Relaxed structures: Y4IrIn

In Y4IrIn, one Ir atom in 4 was replaced by Pd or Ag. All runs used one cell of 24 atoms, in which the atoms and the lattice relaxed.

Y4IrIn (F-43m), relaxed in r2SCAN:
{"group": "F-43m", "cell": {"a": 13.687}, "sites": [["In", "16e", 0.167, 0.167, 0.333], ["Ir", "16e", 0.1093, 0.1093, 0.8907], ["Y", "16e", 0.0986, 0.0986, 0.0986], ["Y", "24f", 0, 0, 0.3094], ["Y", "24g", 0.0582, 0.25, 0.75]]}

Y4IrIn (F-43m), relaxed in PBEsol:
{"group": "F-43m", "cell": {"a": 13.511}, "sites": [["In", "16e", 0.1672, 0.1672, 0.3328], ["Ir", "16e", 0.1088, 0.1088, 0.8912], ["Y", "16e", 0.0993, 0.0993, 0.0993], ["Y", "24f", 0, 0, 0.3094], ["Y", "24g", 0.0584, 0.25, 0.75]]}

Y4IrIn (F-43m), relaxed in HSE06:
{"group": "F-43m", "cell": {"a": 13.69}, "sites": [["In", "16e", 0.0829, 0.0829, 0.5829], ["Ir", "16e", 0.1407, 0.1407, 0.1407], ["Y", "16e", 0.1517, 0.1517, 0.3483], ["Y", "24f", 0, 0, 0.1918], ["Y", "24g", 0.0592, 0.25, 0.75]]}

Y4IrIn (F-43m), relaxed in HSE12s:
{"group": "F-43m", "cell": {"a": 13.704}, "sites": [["In", "16e", 0.0827, 0.0827, 0.5827], ["Ir", "16e", 0.1407, 0.1407, 0.1407], ["Y", "16e", 0.1519, 0.1519, 0.3481], ["Y", "24f", 0, 0, 0.1916], ["Y", "24g", 0.0593, 0.25, 0.75]]}

Pd substituting for Ir in Y4IrIn (F-43m), 1 in 4, relaxed in r2SCAN:
{"group": "R3m", "cell": {"a": 9.716, "c": 23.643}, "sites": [["In", "3a", 0, 0, 0.6669], ["In", "9b", 0.2209, 0.1105, 0.778], ["Ir", "9b", 0.0431, 0.5216, 0.6318], ["Pd", "3a", 0, 0, 0.108], ["Y", "3a", 0, 0, 0.9027], ["Y", "9b", 0.0786, 0.5393, 0.9796], ["Y", "9b", 0.0804, 0.5402, 0.2294], ["Y", "9b", 0.1989, 0.3977, 0.6987], ["Y", "9b", 0.2042, 0.4084, 0.8546], ["Y", "9b", 0.2078, 0.4157, 0.102]]}

Pd substituting for Ir in Y4IrIn (F-43m), 1 in 4, relaxed in PBEsol:
{"group": "R3m", "cell": {"a": 9.586, "c": 23.348}, "sites": [["In", "3a", 0, 0, 0.667], ["In", "9b", 0.2203, 0.1102, 0.7779], ["Ir", "9b", 0.0443, 0.5222, 0.6318], ["Pd", "3a", 0, 0, 0.1075], ["Y", "3a", 0, 0, 0.9018], ["Y", "9b", 0.0788, 0.5394, 0.9796], ["Y", "9b", 0.0803, 0.5401, 0.2295], ["Y", "9b", 0.1982, 0.3964, 0.6991], ["Y", "9b", 0.2044, 0.4088, 0.8545], ["Y", "9b", 0.208, 0.4161, 0.1021]]}

Pd substituting for Ir in Y4IrIn (F-43m), 1 in 4, relaxed in HSE06:
{"group": "R3m", "cell": {"a": 9.722, "c": 23.655}, "sites": [["In", "3a", 0, 0, 0.667], ["In", "9b", 0.2207, 0.1103, 0.778], ["Ir", "9b", 0.0434, 0.5217, 0.6319], ["Pd", "3a", 0, 0, 0.108], ["Y", "3a", 0, 0, 0.903], ["Y", "9b", 0.0791, 0.5395, 0.9795], ["Y", "9b", 0.08, 0.54, 0.2295], ["Y", "9b", 0.1989, 0.3979, 0.6984], ["Y", "9b", 0.2041, 0.4082, 0.855], ["Y", "9b", 0.2079, 0.4157, 0.1018]]}

Ag substituting for Ir in Y4IrIn (F-43m), 1 in 4, relaxed in r2SCAN:
{"group": "R3m", "cell": {"a": 9.767, "c": 23.64}, "sites": [["Ag", "3a", 0, 0, 0.107], ["In", "3a", 0, 0, 0.6666], ["In", "9b", 0.2205, 0.1102, 0.7789], ["Ir", "9b", 0.0421, 0.521, 0.6338], ["Y", "3a", 0, 0, 0.9051], ["Y", "9b", 0.0785, 0.5393, 0.9789], ["Y", "9b", 0.0829, 0.5415, 0.2281], ["Y", "9b", 0.1947, 0.3894, 0.6974], ["Y", "9b", 0.2014, 0.4027, 0.8563], ["Y", "9b", 0.2072, 0.4143, 0.1004]]}

Ag substituting for Ir in Y4IrIn (F-43m), 1 in 4, relaxed in PBEsol:
{"group": "R3m", "cell": {"a": 9.634, "c": 23.347}, "sites": [["Ag", "3a", 0, 0, 0.1065], ["In", "3a", 0, 0, 0.6667], ["In", "9b", 0.2199, 0.1099, 0.7788], ["Ir", "9b", 0.0433, 0.5216, 0.6337], ["Y", "3a", 0, 0, 0.9043], ["Y", "9b", 0.0788, 0.5394, 0.9789], ["Y", "9b", 0.0829, 0.5414, 0.2283], ["Y", "9b", 0.1942, 0.3883, 0.6978], ["Y", "9b", 0.2016, 0.4031, 0.8561], ["Y", "9b", 0.2077, 0.4154, 0.1006]]}

Ag substituting for Ir in Y4IrIn (F-43m), 1 in 4, relaxed in HSE06:
{"group": "R3m", "cell": {"a": 9.784, "c": 23.613}, "sites": [["Ag", "3a", 0, 0, 0.107], ["In", "3a", 0, 0, 0.6668], ["In", "9b", 0.22, 0.11, 0.779], ["Ir", "9b", 0.0417, 0.5208, 0.634], ["Y", "3a", 0, 0, 0.9059], ["Y", "9b", 0.0786, 0.5393, 0.9786], ["Y", "9b", 0.0826, 0.5413, 0.2281], ["Y", "9b", 0.1944, 0.3889, 0.6972], ["Y", "9b", 0.201, 0.402, 0.8565], ["Y", "9b", 0.2068, 0.4136, 0.1001]]}

Ag substituting for Ir in Y4IrIn (F-43m), 1 in 4, relaxed in HSE12s:
{"group": "R3m", "cell": {"a": 9.796, "c": 23.655}, "sites": [["Ag", "3a", 0, 0, 0.107], ["In", "3a", 0, 0, 0.6668], ["In", "9b", 0.2195, 0.1098, 0.7789], ["Ir", "9b", 0.0415, 0.5207, 0.6342], ["Y", "3a", 0, 0, 0.9063], ["Y", "9b", 0.0788, 0.5394, 0.9786], ["Y", "9b", 0.083, 0.5415, 0.2279], ["Y", "9b", 0.1944, 0.3887, 0.6969], ["Y", "9b", 0.2008, 0.4016, 0.8567], ["Y", "9b", 0.207, 0.414, 0.1]]}
